Relaxed structures: IrCo3

In IrCo3, a fraction x of the Ir atoms was replaced by Pd. Every composition used one cell of 16 atoms with 4 of these sites, and the atoms and the lattice relaxed.

PdIrCo6 (Pmm2), spin-polarized, relaxed in PBEsol:
{"group": "Pmm2", "cell": {"a": 2.564, "b": 8.097, "c": 4.474}, "sites": [["Co", "1a", 0, 0, 0.3348], ["Co", "1c", 0.5, 0, 0.8334], ["Co", "2g", 0, 0.2393, 0.6684], ["Co", "2h", 0.5, 0.2341, 0.165], ["Ir", "1d", 0.5, 0.5, 0.8328], ["Pd", "1b", 0, 0.5, 0.3322]]}
